Relaxed structures: Zr2BN

In Zr2BN, every N atom was replaced by C, P or As. Each began in the structure of Zr2BN, and the atoms and the lattice relaxed within its symmetry.

Zr2BN (Cmcm), relaxed in r2SCAN (our DFT code):
{"group": "Cmcm", "cell": {"a": 3.37, "b": 19.076, "c": 3.207}, "sites": [["B", "4c", 0, 0.4774, 0.75], ["N", "4c", 0, 0.1898, 0.75], ["Zr", "4c", 0, 0.0726, 0.75], ["Zr", "4c", 0, 0.3058, 0.75]]}

Zr2BN (Cmcm), relaxed in PBEsol (our DFT code):
{"group": "Cmcm", "cell": {"a": 3.335, "b": 18.99, "c": 3.181}, "sites": [["B", "4c", 0, 0.4776, 0.75], ["N", "4c", 0, 0.1897, 0.75], ["Zr", "4c", 0, 0.0728, 0.75], ["Zr", "4c", 0, 0.3057, 0.75]]}

Zr2BN (Cmcm), relaxed in MS1 (VASP):
{"group": "Cmcm", "cell": {"a": 3.371, "b": 19.069, "c": 3.201}, "sites": [["B", "4c", 0, 0.4775, 0.25], ["N", "4c", 0, 0.1895, 0.25], ["Zr", "4c", 0, 0.0727, 0.25], ["Zr", "4c", 0, 0.3057, 0.25]]}

Zr2BN (Cmcm), relaxed in HSE06 (our DFT code):
{"group": "Cmcm", "cell": {"a": 3.354, "b": 18.957, "c": 3.196}, "sites": [["B", "4c", 0, 0.4771, 0.75], ["N", "4c", 0, 0.1896, 0.75], ["Zr", "4c", 0, 0.0725, 0.75], ["Zr", "4c", 0, 0.3057, 0.75]]}

Zr2BC (Cmcm), relaxed in PBEsol (our DFT code):
{"group": "Cmcm", "cell": {"a": 3.393, "b": 19.194, "c": 3.237}, "sites": [["B", "4c", 0, 0.4761, 0.75], ["C", "4c", 0, 0.189, 0.75], ["Zr", "4c", 0, 0.0707, 0.75], ["Zr", "4c", 0, 0.3076, 0.75]]}

Zr2BC (Cmcm), relaxed in MS1 (VASP):
{"group": "Cmcm", "cell": {"a": 3.428, "b": 19.261, "c": 3.264}, "sites": [["B", "4c", 0, 0.4756, 0.75], ["C", "4c", 0, 0.1889, 0.75], ["Zr", "4c", 0, 0.0704, 0.75], ["Zr", "4c", 0, 0.3076, 0.75]]}

Zr2BP (Cmcm), relaxed in PBEsol (our DFT code):
{"group": "Cmcm", "cell": {"a": 3.694, "b": 20.324, "c": 3.407}, "sites": [["B", "4c", 0, 0.4783, 0.75], ["P", "4c", 0, 0.1867, 0.75], ["Zr", "4c", 0, 0.0624, 0.75], ["Zr", "4c", 0, 0.312, 0.75]]}

Zr2BP (Cmcm), relaxed in MS1 (VASP):
{"group": "Cmcm", "cell": {"a": 3.73, "b": 20.491, "c": 3.432}, "sites": [["B", "4c", 0, 0.4777, 0.75], ["P", "4c", 0, 0.186, 0.75], ["Zr", "4c", 0, 0.062, 0.75], ["Zr", "4c", 0, 0.3113, 0.75]]}

Zr2BAs (Cmcm), relaxed in PBEsol (our DFT code):
{"group": "Cmcm", "cell": {"a": 3.679, "b": 20.457, "c": 3.466}, "sites": [["As", "4c", 0, 0.1965, 0.75], ["B", "4c", 0, 0.4723, 0.75], ["Zr", "4c", 0, 0.0605, 0.75], ["Zr", "4c", 0, 0.3401, 0.75]]}

Zr2BAs (Cmcm), relaxed in MS1 (VASP):
{"group": "Cmcm", "cell": {"a": 3.705, "b": 20.672, "c": 3.491}, "sites": [["As", "4c", 0, 0.1957, 0.75], ["B", "4c", 0, 0.472, 0.75], ["Zr", "4c", 0, 0.0601, 0.75], ["Zr", "4c", 0, 0.3404, 0.75]]}

Zr2BAs (Cmcm), relaxed in HSE06 (our DFT code):
{"group": "Cmcm", "cell": {"a": 3.692, "b": 20.688, "c": 3.489}, "sites": [["As", "4c", 0, 0.1947, 0.75], ["B", "4c", 0, 0.4722, 0.75], ["Zr", "4c", 0, 0.06, 0.75], ["Zr", "4c", 0, 0.3402, 0.75]]}

Zr2BC (Cmcm), held on the lattice of Zr2BN, relaxed in r2SCAN (our DFT code):
{"group": "Cmcm", "cell": {"a": 3.37, "b": 19.077, "c": 3.207}, "sites": [["B", "4c", 0, 0.4755, 0.25], ["C", "4c", 0, 0.1889, 0.25], ["Zr", "4c", 0, 0.0705, 0.25], ["Zr", "4c", 0, 0.308, 0.25]]}

Zr2BC (Cmcm), held on the lattice of Zr2BN, relaxed in PBEsol (our DFT code):
{"group": "Cmcm", "cell": {"a": 3.335, "b": 18.99, "c": 3.181}, "sites": [["B", "4c", 0, 0.4759, 0.75], ["C", "4c", 0, 0.1891, 0.75], ["Zr", "4c", 0, 0.0708, 0.75], ["Zr", "4c", 0, 0.3081, 0.75]]}

Zr2BC (Cmcm), held on the lattice of Zr2BN, relaxed in MS1 (VASP):
{"group": "Cmcm", "cell": {"a": 3.371, "b": 19.068, "c": 3.202}, "sites": [["B", "4c", 0, 0.4756, 0.75], ["C", "4c", 0, 0.1889, 0.75], ["Zr", "4c", 0, 0.0706, 0.75], ["Zr", "4c", 0, 0.308, 0.75]]}
